Relaxed structures: Cu3ZnAl2

The Al and Zn atoms of Cu3ZnAl2 were arranged in different patterns on the sites that they share. All patterns used one cell of 12 atoms with 6 of these sites, and the atoms and the lattice relaxed.

Cu3ZnAl2 (Cmmm), relaxed in r2SCAN (VASP):
{"group": "Cmmm", "cell": {"a": 4.124, "b": 12.375, "c": 2.988}, "sites": [["Al", "4j", 0, 0.1652, 0.5], ["Cu", "2a", 0, 0, 0], ["Cu", "4i", 0, 0.3317, 0], ["Zn", "2c", 0, 0.5, 0.5]]}

Cu3ZnAl2 (Cmmm), relaxed in PBEsol (VASP):
{"group": "Cmmm", "cell": {"a": 4.116, "b": 12.347, "c": 2.991}, "sites": [["Al", "4j", 0, 0.1651, 0.5], ["Cu", "2a", 0, 0, 0], ["Cu", "4i", 0, 0.3319, 0], ["Zn", "2c", 0, 0.5, 0.5]]}
